Relaxed structures: YNbO4

Films of YNbO4 with (001) faces were cut to different thicknesses. Each has the bulk's composition, and bare surfaces. Indices refer to the conventional cell of the ordered crystal (P2/c). The in-plane lattice was held at the bulk's, and all atoms relaxed.

The (001) surface of YNbO4 (P2/c), 5.3 Å film, relaxed in PBEsol (VASP):
12
Lattice="5.0897 0 0 0 5.3945 0 0 0 18.065" pbc="T T F"
O 2.266 2.847 6.77
O 4.296 5.241 6.772
Nb 3.28 4.044 7.715
Y 0.736 1.348 7.751
O 4.589 2.951 8.588
O 1.973 5.139 8.587
O 4.59 0.255 9.478
O 1.974 2.444 9.477
Nb 3.283 1.35 10.35
Y 0.737 4.047 10.314
O 2.267 0.153 11.293
O 4.297 2.548 11.295

The (001) surface of YNbO4 (P2/c), 7.9 Å film, relaxed in PBEsol (VASP):
18
Lattice="5.0897 0 0 0 5.3945 0 0 0 20.6904" pbc="T T F"
O 2.145 2.885 6.744
O 4.138 5.266 6.743
Y 0.596 1.378 7.707
Nb 3.141 4.075 7.715
O 4.488 2.999 8.583
O 1.794 5.15 8.583
O 4.337 0.301 9.382
O 1.945 2.454 9.383
Nb 3.141 1.378 10.345
Y 0.596 4.075 10.345
O 1.946 0.301 11.308
O 4.337 2.454 11.308
O 1.794 2.999 12.108
O 4.489 5.15 12.108
Y 0.596 1.378 12.983
Nb 3.141 4.075 12.975
O 4.137 2.885 13.947
O 2.145 5.266 13.947

The (001) surface of YNbO4 (P2/c), 10.5 Å film, relaxed in PBEsol (VASP):
24
Lattice="5.0897 0 0 0 5.3945 0 0 0 23.3159" pbc="T T F"
O 2.022 2.851 6.725
O 3.995 5.245 6.721
Y 0.466 1.348 7.693
Nb 3.011 4.048 7.696
O 4.379 2.992 8.556
O 1.643 5.1 8.565
O 4.181 0.289 9.354
O 1.836 2.401 9.361
Y 0.461 4.043 10.295
Nb 3.006 1.34 10.373
O 1.764 0.292 11.33
O 4.24 2.401 11.32
O 1.761 2.994 11.996
O 4.237 5.103 11.986
Nb 2.995 4.055 12.943
Y 0.451 1.351 13.021
O 4.165 2.993 13.955
O 1.821 5.106 13.962
O 4.358 0.295 14.751
O 1.623 2.402 14.76
Nb 2.99 1.347 15.62
Y 0.445 4.046 15.623
O 2.007 0.149 16.595
O 3.979 2.544 16.591
